Relaxed structures: In2Ga2AlP5

One point defect at a time was put into In2Ga2AlP5: Ga vacancy (site 1 of 2); P-on-Ga antisite (site 1 of 2); Li interstitial. The perfect cell has 30 atoms. Its lattice was held, and the atoms relaxed.

In2Ga2AlP5 (Cm), relaxed in PBEsol (VASP):
{"group": "Cm", "cell": {"a": 6.881, "b": 3.973, "c": 16.422, "beta": 98.03}, "sites": [["Al", "2a", 0.1016, 0.5, 0.8045], ["Ga", "2a", 0.3002, 0.5, 0.3999], ["Ga", "2a", 0.4986, 0.5, 0.9954], ["In", "2a", 0.2009, 0, 0.6033], ["In", "2a", 0.3993, 0, 0.1986], ["P", "2a", 0.0463, 0, 0.1396], ["P", "2a", 0.1502, 0.5, 0.95], ["P", "2a", 0.2533, 0, 0.7597], ["P", "2a", 0.3478, 0.5, 0.5442], ["P", "2a", 0.4518, 0, 0.3548]]}

A neutral Ga vacancy (site 1 of 2) in In2Ga2AlP5 (Cm), 30-atom cell, spin-polarized, relaxed in PBEsol (VASP):
29
Lattice="0 6.8809 0 5.959 3.4404 0 -1.9863 -1.1468 -16.2609" pbc="T T T"
P 3.967 2.29 -14.687
P -0.005 2.288 -13.942
P 1.979 5.732 -13.942
In 2.149 1.241 -13.16
In 3.965 4.392 -13.164
In -0.172 4.678 -13.164
P 2.007 1.159 -10.559
P -0.025 4.601 -10.56
P 3.972 4.559 -10.56
Ga 0.002 0.001 -9.79
Ga 1.981 3.442 -9.796
Ga 3.971 6.876 -9.796
P 0.012 0.007 -7.404
P 1.981 3.448 -7.415
P 3.977 6.872 -7.415
In 0.003 2.301 -6.394
In 3.971 2.293 -6.422
In 1.994 5.733 -6.394
P 0.006 2.31 -3.825
P 3.969 2.291 -3.844
P 2.004 5.731 -3.825
Al 1.973 1.139 -3.044
Al 0.003 4.621 -3.044
Al 4.003 4.573 -3.044
P 1.95 1.126 -0.661
P -0.002 4.624 -0.657
P 4.004 4.567 -0.657
Ga 1.984 3.436 -0.042
Ga 3.967 6.881 -0.042

A neutral P-on-Ga antisite (site 1 of 2) in In2Ga2AlP5 (Cm), 30-atom cell, relaxed in PBEsol (VASP):
30
Lattice="0 6.8809 0 5.959 3.4404 0 -1.9863 -1.1468 -16.2609" pbc="T T T"
P 3.963 2.288 -14.126
P -0.005 2.29 -13.975
P 1.981 5.731 -13.975
In -0.022 4.593 -13.05
In 3.967 4.566 -13.05
In 1.996 1.152 -13.045
P 2 1.154 -10.499
P -0.009 4.594 -10.504
P 3.973 4.576 -10.504
Ga 0.006 0.003 -9.763
Ga 1.984 3.445 -9.757
Ga 3.975 6.877 -9.757
P 0.004 0.002 -7.419
P 1.977 3.441 -7.409
P 3.969 6.873 -7.409
In 3.975 2.295 -6.456
In -0.003 2.289 -6.434
In 1.981 5.734 -6.434
P 0.006 2.294 -3.884
P 3.985 2.301 -3.905
P 1.989 5.739 -3.884
Al 2.005 1.158 -3.158
Al 0.002 4.585 -3.153
Al 3.972 4.59 -3.153
P 2.086 1.204 -0.8
P -0.007 4.491 -0.788
P 3.886 4.629 -0.788
P -0.002 -0.001 -0.143
Ga 1.985 3.441 -0.051
Ga 3.972 6.879 -0.051

A neutral Li interstitial in In2Ga2AlP5 (Cm), 30-atom cell, spin-polarized, relaxed in PBEsol (VASP):
31
Lattice="0 6.8809 0 5.959 3.4404 0 -1.9863 -1.1468 -16.2609" pbc="T T T"
Li 0.064 6.844 -14.791
P 0.065 2.269 -14.059
P 2.062 5.691 -14.059
P 4.022 9.129 -14.067
In 0.06 4.539 -13
In 4.025 4.553 -13
In 2.063 7.998 -12.994
P 0.071 4.548 -10.493
P 4.038 4.557 -10.493
P 2.063 7.998 -10.485
Ga 2.06 3.409 -9.789
Ga 0.068 6.846 -9.81
Ga 4.046 6.849 -9.789
P 2.047 3.402 -7.453
P 0.059 6.841 -7.47
P 4.034 6.842 -7.453
In 0.06 2.25 -6.506
In 2.042 5.697 -6.506
In 4.035 9.136 -6.504
P 0.06 2.256 -3.958
P 2.047 5.694 -3.958
P 4.039 9.139 -3.956
Al 2.049 7.99 -3.283
Al 0.063 4.549 -3.248
Al 4.035 4.549 -3.248
P 0.061 4.547 -0.885
P 4.033 4.549 -0.885
P 2.052 7.991 -0.914
Ga 2.053 3.443 -0.199
Ga 0.029 6.824 -0.209
Ga 4.072 6.826 -0.199
